Relaxed structures: Al2Sn2Se3S

In Al2Sn2Se3S, a fraction x of the Sn atoms was replaced by Ge. Every composition used one cell of 8 atoms with 2 of these sites, and the atoms and the lattice relaxed.

Al2Sn2Se3S (Fmm2), relaxed in LAK (VASP):
{"group": "Fmm2", "cell": {"a": 6.281, "b": 11.498, "c": 12.254}, "sites": [["Al", "8d", 0.2466, 0, 0.497], ["S", "4a", 0, 0, 0.362], ["Se", "4a", 0, 0, 0.6506], ["Se", "8c", 0, 0.1583, 0.9937], ["Sn", "8c", 0, 0.2495, 0.253]]}

Al2SnGeSe3S (Cm), relaxed in PBEsol (our DFT code):
{"group": "Cm", "cell": {"a": 10.836, "b": 6.07, "c": 7.773, "beta": 133.43}, "sites": [["Al", "4b", 0.4977, 0.2464, 0.4954], ["Ge", "2a", 0.4958, 0, 0.0022], ["S", "2a", 0.3539, 0, 0.1918], ["Se", "2a", 0.1586, 0.5, 0.8331], ["Se", "2a", 0.1752, 0, 0.5092], ["Se", "2a", 0.316, 0.5, 0.4737], ["Sn", "2a", 0.0051, 0, 0.9992]]}

Al2SnGeSe3S (Cm), relaxed in LDA (VASP):
{"group": "Cm", "cell": {"a": 10.725, "b": 6.022, "c": 7.706, "beta": 133.28}, "sites": [["Al", "4b", 0.4978, 0.2464, 0.4956], ["Ge", "2a", 0.495, 0, 0.0012], ["S", "2a", 0.3531, 0, 0.1908], ["Se", "2a", 0.1597, 0.5, 0.8346], ["Se", "2a", 0.1763, 0, 0.5088], ["Se", "2a", 0.3151, 0.5, 0.4744], ["Sn", "2a", 0.0054, 0, 0.9989]]}

Al2SnGeSe3S (Cm), relaxed in OFR2 (VASP):
{"group": "Cm", "cell": {"a": 10.918, "b": 6.08, "c": 7.805, "beta": 133.81}, "sites": [["Al", "4b", 0.4972, 0.246, 0.495], ["Ge", "2a", 0.4982, 0, 0.0024], ["S", "2a", 0.3538, 0, 0.1929], ["Se", "2a", 0.1581, 0.5, 0.8321], ["Se", "2a", 0.1719, 0, 0.5078], ["Se", "2a", 0.3184, 0.5, 0.4744], ["Sn", "2a", 0.005, 0, 0.0005]]}

Al2SnGeSe3S (Cm), relaxed in LAK (VASP) (doubtful: it relaxed to a cell whose proportions differ from the given one's by over 8%):
{"group": "Cm", "cell": {"a": 11.494, "b": 6.181, "c": 8.287, "beta": 132.99}, "sites": [["Al", "4b", 0.0093, 0.2565, 0.5043], ["Ge", "2a", 0.454, 0, 0.9345], ["S", "2a", 0.1513, 0.5, 0.5022], ["Se", "2a", 0.1681, 0, 0.8063], ["Se", "2a", 0.3484, 0, 0.5168], ["Se", "2a", 0.3542, 0.5, 0.2029], ["Sn", "2a", 0.0054, 0, 0.0287]]}

Al2SnGeSe3S (Cm), relaxed in HISS (our DFT code) (doubtful: differences from other cells or methods may come from unequal k-meshes, smearings or other settings):
{"group": "Cm", "cell": {"a": 10.909, "b": 6.127, "c": 7.885, "beta": 133.09}, "sites": [["Al", "4b", 0.4958, 0.2466, 0.4943], ["Ge", "2a", 0.0032, 0.5, 0.0027], ["S", "2a", 0.358, 0, 0.2049], ["Se", "2a", 0.1515, 0.5, 0.8201], ["Se", "2a", 0.1676, 0, 0.5054], ["Se", "2a", 0.3187, 0.5, 0.472], ["Sn", "2a", 0.0093, 0, 0.0064]]}

Al2SnGeSe3S (Cm), relaxed in HSE06 (our DFT code) (doubtful: differences from other cells or methods may come from unequal k-meshes, smearings or other settings):
{"group": "Cm", "cell": {"a": 10.965, "b": 6.144, "c": 7.901, "beta": 133.28}, "sites": [["Al", "4b", 0.4963, 0.2464, 0.4944], ["Ge", "2a", 0.0011, 0.5, 0.0028], ["S", "2a", 0.3578, 0, 0.2022], ["Se", "2a", 0.1526, 0.5, 0.8223], ["Se", "2a", 0.1692, 0, 0.5072], ["Se", "2a", 0.319, 0.5, 0.4724], ["Sn", "2a", 0.0076, 0, 0.0043]]}

Al2Ge2Se3S (Fmm2), unstable to distortion according to a learned potential, relaxed in PBEsol (our DFT code):
{"group": "Fmm2", "cell": {"a": 6.062, "b": 10.626, "c": 10.862}, "sites": [["Al", "8d", 0.2456, 0, 0.4967], ["Ge", "8c", 0, 0.2463, 0.2516], ["S", "4a", 0, 0, 0.3387], ["Se", "4a", 0, 0, 0.6721], ["Se", "8c", 0, 0.1739, 0.9963]]}

Al2Ge2Se3S (Fmm2), unstable to distortion according to a learned potential, relaxed in LDA (VASP):
{"group": "Fmm2", "cell": {"a": 6.016, "b": 10.554, "c": 10.776}, "sites": [["Al", "8d", 0.2455, 0, 0.4968], ["Ge", "8c", 0, 0.2462, 0.2512], ["S", "4a", 0, 0, 0.3378], ["Se", "4a", 0, 0, 0.6731], ["Se", "8c", 0, 0.1746, 0.9966]]}

Al2Ge2Se3S (Fmm2), unstable to distortion according to a learned potential, relaxed in OFR2 (VASP):
{"group": "Fmm2", "cell": {"a": 6.074, "b": 10.694, "c": 10.88}, "sites": [["Al", "8d", 0.2454, 0, 0.4965], ["Ge", "8c", 0, 0.2479, 0.2526], ["S", "4a", 0, 0, 0.34], ["Se", "4a", 0, 0, 0.6708], ["Se", "8c", 0, 0.1716, 0.9956]]}

Al2Ge2Se3S (Fmm2), unstable to distortion according to a learned potential, relaxed in HISS (our DFT code) (doubtful: differences from other cells or methods may come from unequal k-meshes, smearings or other settings):
{"group": "Fmm2", "cell": {"a": 6.033, "b": 10.692, "c": 11.227}, "sites": [["Al", "8d", 0.246, 0, 0.4964], ["Ge", "8c", 0, 0.2494, 0.2541], ["S", "4a", 0, 0, 0.3464], ["Se", "4a", 0, 0, 0.6646], ["Se", "8c", 0, 0.1704, 0.9941]]}

Al2Ge2Se3S (Fmm2), unstable to distortion according to a learned potential, relaxed in HSE06 (our DFT code) (doubtful: differences from other cells or methods may come from unequal k-meshes, smearings or other settings):
{"group": "Fmm2", "cell": {"a": 6.044, "b": 10.717, "c": 11.225}, "sites": [["Al", "8d", 0.2461, 0, 0.4965], ["Ge", "8c", 0, 0.2486, 0.253], ["S", "4a", 0, 0, 0.3451], ["Se", "4a", 0, 0, 0.6657], ["Se", "8c", 0, 0.1713, 0.9951]]}
